Relaxed structures: AcYTl2Se4

One point defect at a time was put into AcYTl2Se4: Y-on-Tl antisite (site 1 of 2); Tl-on-Ac antisite. The perfect cell has 32 atoms. Its lattice was held, and the atoms relaxed.

AcYTl2Se4 (P2/m), relaxed in r2SCAN (our DFT code):
{"group": "P2/m", "cell": {"a": 7.584, "b": 4.367, "c": 8.107, "beta": 108.03}, "sites": [["Ac", "1g", 0.5, 0, 0.5], ["Se", "2m", 0.2192, 0, 0.7072], ["Se", "2n", 0.2429, 0.5, 0.2852], ["Tl", "1a", 0, 0, 0], ["Tl", "1e", 0.5, 0.5, 0], ["Y", "1f", 0, 0.5, 0.5]]}

AcYTl2Se4 (P2/m), relaxed in PBEsol (VASP):
{"group": "P2/m", "cell": {"a": 7.471, "b": 4.302, "c": 7.955, "beta": 108.08}, "sites": [["Ac", "1g", 0.5, 0, 0.5], ["Se", "2m", 0.22, 0, 0.7108], ["Se", "2n", 0.2414, 0.5, 0.2813], ["Tl", "1a", 0, 0, 0], ["Tl", "1e", 0.5, 0.5, 0], ["Y", "1f", 0, 0.5, 0.5]]}

AcYTl2Se4 (P2/m), relaxed in LDA (our DFT code):
{"group": "P2/m", "cell": {"a": 7.399, "b": 4.257, "c": 7.832, "beta": 108.15}, "sites": [["Ac", "1g", 0.5, 0, 0.5], ["Se", "2m", 0.2204, 0, 0.7132], ["Se", "2n", 0.24, 0.5, 0.2787], ["Tl", "1a", 0, 0, 0], ["Tl", "1e", 0.5, 0.5, 0], ["Y", "1f", 0, 0.5, 0.5]]}

A neutral Y-on-Tl antisite (site 1 of 2) in AcYTl2Se4 (P2/m), 32-atom cell, spin-polarized, relaxed in r2SCAN (our DFT code):
{"group": "C2/m", "cell": {"a": 15.168, "b": 17.469, "c": 9.229, "beta": 123.36}, "sites": [["Ac", "2c", 0, 0, 0.5], ["Ac", "2d", 0, 0.5, 0.5], ["Ac", "4h", 0, 0.2422, 0.5], ["Se", "4i", 0.2404, 0, 0.2593], ["Se", "4i", 0.2433, 0, 0.6949], ["Se", "8j", 0.0115, 0.1169, 0.2477], ["Se", "8j", 0.0259, 0.3732, 0.2971], ["Se", "8j", 0.243, 0.2457, 0.7039], ["Tl", "2b", 0, 0.5, 0], ["Tl", "4g", 0, 0.256, 0], ["Tl", "8j", 0.2431, 0.3737, 0.0078], ["Y", "2a", 0, 0, 0], ["Y", "8j", 0.2461, 0.1252, 0.486]]}

A neutral Y-on-Tl antisite (site 1 of 2) in AcYTl2Se4 (P2/m), 32-atom cell, spin-polarized, relaxed in PBEsol (VASP):
{"group": "C2/m", "cell": {"a": 14.942, "b": 17.209, "c": 9.067, "beta": 123.49}, "sites": [["Ac", "2c", 0, 0, 0.5], ["Ac", "2d", 0, 0.5, 0.5], ["Ac", "4h", 0, 0.2419, 0.5], ["Se", "4i", 0.2406, 0, 0.2577], ["Se", "4i", 0.245, 0, 0.7007], ["Se", "8j", 0.011, 0.1175, 0.2464], ["Se", "8j", 0.024, 0.373, 0.292], ["Se", "8j", 0.2449, 0.2461, 0.7087], ["Tl", "2b", 0, 0.5, 0], ["Tl", "4g", 0, 0.2558, 0], ["Tl", "8j", 0.2434, 0.3734, 0.0048], ["Y", "2a", 0, 0, 0], ["Y", "8j", 0.2466, 0.1252, 0.4877]]}

A neutral Y-on-Tl antisite (site 1 of 2) in AcYTl2Se4 (P2/m), 32-atom cell, spin-polarized, relaxed in LDA (our DFT code):
{"group": "C2/m", "cell": {"a": 14.798, "b": 17.028, "c": 8.943, "beta": 123.68}, "sites": [["Ac", "2c", 0, 0, 0.5], ["Ac", "2d", 0, 0.5, 0.5], ["Ac", "4h", 0, 0.2419, 0.5], ["Se", "4i", 0.2404, 0, 0.2569], ["Se", "4i", 0.2461, 0, 0.7039], ["Se", "8j", 0.0105, 0.1178, 0.245], ["Se", "8j", 0.0233, 0.373, 0.2891], ["Se", "8j", 0.246, 0.2464, 0.7112], ["Tl", "2b", 0, 0.5, 0], ["Tl", "4g", 0, 0.256, 0], ["Tl", "8j", 0.2429, 0.3734, 0.0039], ["Y", "2a", 0, 0, 0], ["Y", "8j", 0.2467, 0.1252, 0.4883]]}

A neutral Tl-on-Ac antisite in AcYTl2Se4 (P2/m), 32-atom cell, relaxed in r2SCAN (our DFT code):
{"group": "C2/m", "cell": {"a": 15.168, "b": 17.469, "c": 9.229, "beta": 123.36}, "sites": [["Ac", "2d", 0, 0.5, 0.5], ["Ac", "4h", 0, 0.2464, 0.5], ["Se", "4i", 0.2354, 0, 0.7051], ["Se", "4i", 0.2434, 0.5, 0.7043], ["Se", "8j", 0.0187, 0.1172, 0.2914], ["Se", "8j", 0.0215, 0.3735, 0.2843], ["Se", "8j", 0.2446, 0.2504, 0.7064], ["Tl", "2a", 0, 0, 0], ["Tl", "2b", 0, 0.5, 0], ["Tl", "2c", 0, 0, 0.5], ["Tl", "4g", 0, 0.2429, 0], ["Tl", "8j", 0.2471, 0.1231, 0.9914], ["Y", "8j", 0.2497, 0.1242, 0.502]]}

A neutral Tl-on-Ac antisite in AcYTl2Se4 (P2/m), 32-atom cell, relaxed in PBEsol (VASP):
{"group": "C2/m", "cell": {"a": 14.942, "b": 17.209, "c": 9.067, "beta": 123.49}, "sites": [["Ac", "2d", 0, 0.5, 0.5], ["Ac", "4h", 0, 0.2457, 0.5], ["Se", "4i", 0.2384, 0, 0.7097], ["Se", "4i", 0.2449, 0.5, 0.7085], ["Se", "8j", 0.0182, 0.1182, 0.2853], ["Se", "8j", 0.0195, 0.3732, 0.2802], ["Se", "8j", 0.246, 0.2503, 0.7103], ["Tl", "2a", 0, 0, 0], ["Tl", "2b", 0, 0.5, 0], ["Tl", "2c", 0, 0, 0.5], ["Tl", "4g", 0, 0.2415, 0], ["Tl", "8j", 0.2485, 0.1237, 0.9945], ["Y", "8j", 0.2499, 0.3758, 0.4978]]}

A neutral Tl-on-Ac antisite in AcYTl2Se4 (P2/m), 32-atom cell, relaxed in LDA (our DFT code):
{"group": "C2/m", "cell": {"a": 14.798, "b": 17.028, "c": 8.943, "beta": 123.68}, "sites": [["Ac", "2d", 0, 0.5, 0.5], ["Ac", "4h", 0, 0.2453, 0.5], ["Se", "4i", 0.2398, 0, 0.7128], ["Se", "4i", 0.246, 0.5, 0.7108], ["Se", "8j", 0.0176, 0.1182, 0.2824], ["Se", "8j", 0.0186, 0.373, 0.2772], ["Se", "8j", 0.247, 0.2503, 0.7128], ["Tl", "2a", 0, 0, 0], ["Tl", "2b", 0, 0.5, 0], ["Tl", "2c", 0, 0, 0.5], ["Tl", "4g", 0, 0.2411, 0], ["Tl", "8j", 0.2485, 0.1238, 0.9949], ["Y", "8j", 0.2499, 0.3759, 0.4974]]}
